Relaxed structures: Fe3Al

In Fe3Al, every Fe atom was replaced by Mo or Os. Each began in the structure of Fe3Al, and the atoms and the lattice relaxed within its symmetry.

Fe3Al (Fm-3m), spin-polarized, relaxed in PBEsol (GPAW):
{"group": "Fm-3m", "cell": {"a": 5.686}, "sites": [["Al", "4b", 0, 0, 0.5], ["Fe", "4a", 0, 0, 0], ["Fe", "8c", 0.25, 0.25, 0.25]]}

Fe3Al (Fm-3m), spin-polarized, relaxed in TM (VASP):
{"group": "Fm-3m", "cell": {"a": 5.68}, "sites": [["Al", "4b", 0, 0, 0.5], ["Fe", "4a", 0, 0, 0], ["Fe", "8c", 0.25, 0.25, 0.25]]}

Mo3Al (Fm-3m), relaxed in TM (VASP):
{"group": "Fm-3m", "cell": {"a": 6.248}, "sites": [["Al", "4b", 0, 0, 0.5], ["Mo", "4a", 0, 0, 0], ["Mo", "8c", 0.25, 0.25, 0.25]]}

Os3Al (Fm-3m), unstable to distortion according to a learned potential, relaxed in PBEsol (GPAW):
{"group": "Fm-3m", "cell": {"a": 6.067}, "sites": [["Al", "4b", 0, 0, 0.5], ["Os", "4a", 0, 0, 0], ["Os", "8c", 0.25, 0.25, 0.25]]}

Os3Al (Fm-3m), unstable to distortion according to a learned potential, relaxed in TM (VASP):
{"group": "Fm-3m", "cell": {"a": 6.065}, "sites": [["Al", "4b", 0, 0, 0.5], ["Os", "4a", 0, 0, 0], ["Os", "8c", 0.25, 0.25, 0.25]]}

Mo3Al (Fm-3m), held on the lattice of Fe3Al, relaxed in PBEsol (GPAW):
{"group": "Fm-3m", "cell": {"a": 5.686}, "sites": [["Al", "4b", 0, 0, 0.5], ["Mo", "4a", 0, 0, 0], ["Mo", "8c", 0.25, 0.25, 0.25]]}

Mo3Al (Fm-3m), held on the lattice of Fe3Al, relaxed in r2SCAN (VASP):
{"group": "Fm-3m", "cell": {"a": 5.781}, "sites": [["Al", "4b", 0, 0, 0.5], ["Mo", "4a", 0, 0, 0], ["Mo", "8c", 0.25, 0.25, 0.25]]}

Mo3Al (Fm-3m), held on the lattice of Fe3Al, relaxed in TM (VASP):
{"group": "Fm-3m", "cell": {"a": 5.68}, "sites": [["Al", "4b", 0, 0, 0.5], ["Mo", "4a", 0, 0, 0], ["Mo", "8c", 0.25, 0.25, 0.25]]}
